Relaxed structures: TiOCl

Biaxial strain was applied to TiOCl in the (001) plane. Positive strain is tensile. The atoms and the rest of the lattice relaxed, so that the only stress is the imposed one.

TiOCl (Pmmn), relaxed in rVV10 (VASP):
{"group": "Pmmn", "origin": 2, "cell": {"a": 3.271, "b": 4.03, "c": 7.458}, "sites": [["Cl", "2a", 0.25, 0.25, 0.6626], ["O", "2a", 0.25, 0.25, 0.08], ["Ti", "2b", 0.25, 0.75, 0.0965]]}

TiOCl (Pmmn), relaxed in LDA (our DFT code):
{"group": "Pmmn", "origin": 2, "cell": {"a": 3.173, "b": 3.945, "c": 7.265}, "sites": [["Cl", "2a", 0.25, 0.25, 0.6647], ["O", "2a", 0.25, 0.25, 0.083], ["Ti", "2b", 0.25, 0.75, 0.0922]]}

TiOCl (Pmmn), -3% biaxial strain in the (001) plane, relaxed in r2SCAN+D3(BJ) (our DFT code):
{"group": "Pmmn", "origin": 2, "cell": {"a": 3.149, "b": 3.877, "c": 7.711}, "sites": [["Cl", "2a", 0.25, 0.25, 0.6679], ["O", "2a", 0.25, 0.25, 0.0783], ["Ti", "2b", 0.25, 0.75, 0.1002]]}

TiOCl (Pmmn), -3% biaxial strain in the (001) plane, relaxed in rVV10 (VASP):
{"group": "Pmmn", "origin": 2, "cell": {"a": 3.173, "b": 3.909, "c": 7.769}, "sites": [["Cl", "2a", 0.25, 0.25, 0.6621], ["O", "2a", 0.25, 0.25, 0.0787], ["Ti", "2b", 0.25, 0.75, 0.1053]]}

TiOCl (Pmmn), -3% biaxial strain in the (001) plane, relaxed in LDA (our DFT code):
{"group": "Pmmn", "origin": 2, "cell": {"a": 3.078, "b": 3.827, "c": 7.503}, "sites": [["Cl", "2a", 0.25, 0.25, 0.6645], ["O", "2a", 0.25, 0.25, 0.0841], ["Ti", "2b", 0.25, 0.75, 0.0983]]}

TiOCl (Pmmn), -1.5% biaxial strain in the (001) plane, relaxed in r2SCAN+D3(BJ) (our DFT code):
{"group": "Pmmn", "origin": 2, "cell": {"a": 3.197, "b": 3.937, "c": 7.554}, "sites": [["Cl", "2a", 0.25, 0.25, 0.6688], ["O", "2a", 0.25, 0.25, 0.0792], ["Ti", "2b", 0.25, 0.75, 0.0952]]}

TiOCl (Pmmn), -1.5% biaxial strain in the (001) plane, relaxed in rVV10 (VASP):
{"group": "Pmmn", "origin": 2, "cell": {"a": 3.222, "b": 3.97, "c": 7.595}, "sites": [["Cl", "2a", 0.25, 0.25, 0.6626], ["O", "2a", 0.25, 0.25, 0.0803], ["Ti", "2b", 0.25, 0.75, 0.1003]]}

TiOCl (Pmmn), -1.5% biaxial strain in the (001) plane, relaxed in LDA (our DFT code):
{"group": "Pmmn", "origin": 2, "cell": {"a": 3.125, "b": 3.886, "c": 7.38}, "sites": [["Cl", "2a", 0.25, 0.25, 0.6645], ["O", "2a", 0.25, 0.25, 0.0839], ["Ti", "2b", 0.25, 0.75, 0.0953]]}

TiOCl (Pmmn), +1.5% biaxial strain in the (001) plane, relaxed in r2SCAN+D3(BJ) (our DFT code):
{"group": "Pmmn", "origin": 2, "cell": {"a": 3.295, "b": 4.057, "c": 7.328}, "sites": [["Cl", "2a", 0.25, 0.25, 0.6689], ["O", "2a", 0.25, 0.25, 0.077], ["Ti", "2b", 0.25, 0.75, 0.0886]]}

TiOCl (Pmmn), +1.5% biaxial strain in the (001) plane, relaxed in rVV10 (VASP):
{"group": "Pmmn", "origin": 2, "cell": {"a": 3.32, "b": 4.091, "c": 7.331}, "sites": [["Cl", "2a", 0.25, 0.25, 0.6624], ["O", "2a", 0.25, 0.25, 0.0785], ["Ti", "2b", 0.25, 0.75, 0.0927]]}

TiOCl (Pmmn), +1.5% biaxial strain in the (001) plane, relaxed in LDA (our DFT code):
{"group": "Pmmn", "origin": 2, "cell": {"a": 3.22, "b": 4.004, "c": 7.158}, "sites": [["Cl", "2a", 0.25, 0.25, 0.6649], ["O", "2a", 0.25, 0.25, 0.0815], ["Ti", "2b", 0.25, 0.75, 0.0887]]}

TiOCl (Pmmn), +3% biaxial strain in the (001) plane, relaxed in r2SCAN+D3(BJ) (our DFT code) (doubtful):
{"group": "Pmmn", "origin": 2, "cell": {"a": 3.343, "b": 4.117, "c": 7.222}, "sites": [["Cl", "2a", 0.25, 0.25, 0.6689], ["O", "2a", 0.25, 0.25, 0.0743], ["Ti", "2b", 0.25, 0.75, 0.0837]]}

TiOCl (Pmmn), +3% biaxial strain in the (001) plane, relaxed in rVV10 (VASP):
{"group": "Pmmn", "origin": 2, "cell": {"a": 3.369, "b": 4.151, "c": 7.221}, "sites": [["Cl", "2a", 0.25, 0.25, 0.6614], ["O", "2a", 0.25, 0.25, 0.0777], ["Ti", "2b", 0.25, 0.75, 0.0906]]}

TiOCl (Pmmn), +3% biaxial strain in the (001) plane, relaxed in LDA (our DFT code):
{"group": "Pmmn", "origin": 2, "cell": {"a": 3.268, "b": 4.063, "c": 7.065}, "sites": [["Cl", "2a", 0.25, 0.25, 0.6643], ["O", "2a", 0.25, 0.25, 0.0806], ["Ti", "2b", 0.25, 0.75, 0.087]]}

TiOCl (Pmmn), +3% biaxial strain in the (001) plane, other dimensions held, relaxed in r2SCAN+D3(BJ) (our DFT code) (doubtful):
{"group": "Pmmn", "origin": 2, "cell": {"a": 3.343, "b": 4.117, "c": 7.427}, "sites": [["Cl", "2a", 0.25, 0.25, 0.6767], ["O", "2a", 0.25, 0.25, 0.072], ["Ti", "2b", 0.25, 0.75, 0.0822]]}

TiOCl (Pmmn), +3% biaxial strain in the (001) plane, other dimensions held, relaxed in rVV10 (VASP):
{"group": "Pmmn", "origin": 2, "cell": {"a": 3.369, "b": 4.151, "c": 7.457}, "sites": [["Cl", "2a", 0.25, 0.25, 0.6703], ["O", "2a", 0.25, 0.25, 0.0748], ["Ti", "2b", 0.25, 0.75, 0.0886]]}

TiOCl (Pmmn), +3% biaxial strain in the (001) plane, other dimensions held, relaxed in LDA (our DFT code):
{"group": "Pmmn", "origin": 2, "cell": {"a": 3.268, "b": 4.063, "c": 7.268}, "sites": [["Cl", "2a", 0.25, 0.25, 0.6726], ["O", "2a", 0.25, 0.25, 0.0782], ["Ti", "2b", 0.25, 0.75, 0.0851]]}
